Computed properties of LuTaO4 (I41/a)

LuTaO4 was modelled from LuVO4 (C2/c) by replacing V by Ta.

The DFT code relaxed the cell in r2SCAN, with the DFT code's soft PAW datasets, plane waves to 500 eV, Gaussian smearing of 0.02 eV. That geometry also served for the hybrid HSE06. A copy was also relaxed with PBEsol.

Computing times, on virtual CPUs of a shared AMD EPYC server
Method | k-points | One run
r2SCAN | 7×7×7 | 66 s on 1 CPU
PBEsol | 7×7×7 | 43 s on 1 CPU
r2SCAN+D3(BJ) | 7×7×7 | 42 s on 1 CPU
RS-DDH+SOC | 4×4×4 | 2.2 min on 6 CPUs
HSE06 | 3×3×3 | 40 s on 1 CPU
One run is the wall time to compute the 12-atom cell from scratch, at fixed geometry with those k-points, plus any analysis of its bands, orbitals and charges, which differs between methods. One run of RS-DDH+SOC leaves out the run for its permittivity. Semilocal runs correct the energies, forces and stresses of HSE06 for a coarse k-mesh, and a single run's time leaves them out.

A machine-learned potential finds that this structure, once disturbed, distorts and gains at least 11 meV per atom. A static permittivity above about 25 can be sensitive to the pseudopotential for Ta. Programs then differ by 10 to 40%, and two that agree can share an error. The HSE06 k-mesh is coarse, which can put its gap about 0.05 eV off.

The crystal is tetragonal (I41/a). Its primitive cell in extended XYZ format, in Å:
12
Lattice="3.6301 -5.397 -0.0286 3.6301 5.397 -0.0286 -3.6015 0 3.6587" pbc="T T T"
O 2.508 -2.338 2.464
O 1.15 2.338 1.138
O -0.65 -2.338 2.967
O 4.309 2.338 0.634
O -1.123 0.361 2.965
O 4.782 -0.361 0.636
O 2.981 0.361 2.465
O 0.677 -0.361 1.136
Ta 2.73 1.349 0.886
Ta 0.929 -1.349 2.715
Lu 2.73 -4.048 0.886
Lu 0.929 4.048 2.715

At 0 K, r2SCAN finds no imaginary vibration at the zone centre, though PBEsol finds it unstable against strain.

Method | Band gap (eV) | Formation energy (eV/atom) | Volume per atom (Å³) | Mean static permittivity
r2SCAN | 4.88 | −3.515 | 11.85 | 22.0
HSE06 | 6.04 | n/a | n/a | n/a
PBEsol | 4.31 | −3.278 | 11.69 | 26.1

In r2SCAN the gap is indirect; the valence edge is mainly O p; the conduction edge is mainly Ta d.

A sample of this composition has been made, with a cell that fits P2/c (Dias et al., 2016).